SrNiSb2O6 (R3)

SrNiSb2O6 was built from SrPdBi2O6 (R3) by replacing Bi by Sb, then replacing Pd by Ni.

PBEsol: plane-wave DFT (VASP), gave the structure
HSE06: hybrid DFT (VASP), at the PBEsol geometry
PET-OMat-S: machine-learned potential, relaxed for itself

Computing times, on virtual CPUs of a shared Intel Xeon server
Method | k-points | One run
PBEsol (VASP) | 5×5×5 | not given
r2SCAN (VASP) | 5×5×5 | not given
r2SCANh (VASP) | 3×3×3 | not given
HSE06 (VASP) | 3×3×3 | not given
PET-OMat-S | n/a | under 1 s on 1 CPU
PBEsol+DMFT (w2dynamics) | 8×8×8 | 11 min on 8 CPUs
One run is the wall time to compute the 10-atom cell from scratch, at fixed geometry with those k-points, plus any analysis of its bands, orbitals and charges, which differs between methods. Semilocal runs correct the energies, forces and stresses of HSE06 (VASP) for a coarse k-mesh, and a single run's time leaves them out. DMFT's k-points and times are for primitive cells, which can have fewer atoms, and one run covers its bands and all the iterations of its loop.

The cell's proportions changed by 28% as it relaxed. Spin-orbit coupling is left out of the properties listed below, though the crystal holds Sb. The HSE06 k-mesh is coarse, which can put its gap about 0.05 eV off. Bulk SrNiSb2O6 was computed with parallel spins. At its relaxed geometry under PBEsol, one antiparallel start ends within 15 meV per magnetic atom, so the true order is left open.

The crystal is trigonal (R3). Its primitive cell in POSCAR format:
SrNiSb2O6
1.0
2.701 1.5594 5.5531
-2.701 1.5594 5.5531
0 -3.1188 5.5531
O Sr Ni Sb
6 1 1 2
Direct
0.0758 0.6721 0.4608
0.6721 0.4608 0.0758
0.4608 0.0758 0.6721
0.1753 0.563 0.8775
0.563 0.8775 0.1753
0.8775 0.1753 0.563
0.0069 0.0069 0.0069
0.4709 0.4709 0.4709
0.7948 0.7948 0.7948
0.2573 0.2573 0.2573

At 0 K, PET-OMat-S finds no imaginary vibration in a supercell of 80 atoms.

Property | Method and value
Band gap (eV) | PBEsol gives 1.28, HSE06 gives 3.41
Formation energy (eV/atom) | PBEsol gives −1.585
Spin moment per atom (μB) | PBEsol gives 0.20, HSE06 gives 0.20
Volume per atom (Å³) | PBEsol gives 14.03, PET-OMat-S gives 14.88
Bulk modulus (GPa) | PET-OMat-S gives 61

In PBEsol the valence edge is mainly Ni d and O p; the conduction edge is mainly Ni d. SOGGA11 in the program VASP has no result, as its relaxation didn't settle in 14 steps. Dynamical mean-field theory (PBEsol+DMFT in w2dynamics; U = 8.9 eV and J = 0.93 eV on Ni d; a static U of 8 eV on O p and 2 eV on Sb p) describes the paramagnet at 600 K. Such results depend on U and J, and a gap is typically 0.6 eV off. The paramagnet is an insulator, whose states are 18% Ni d just below the gap and 0% just above. It has a gap of about 3.1 eV and unscreened d moments of up to 1.9 μB.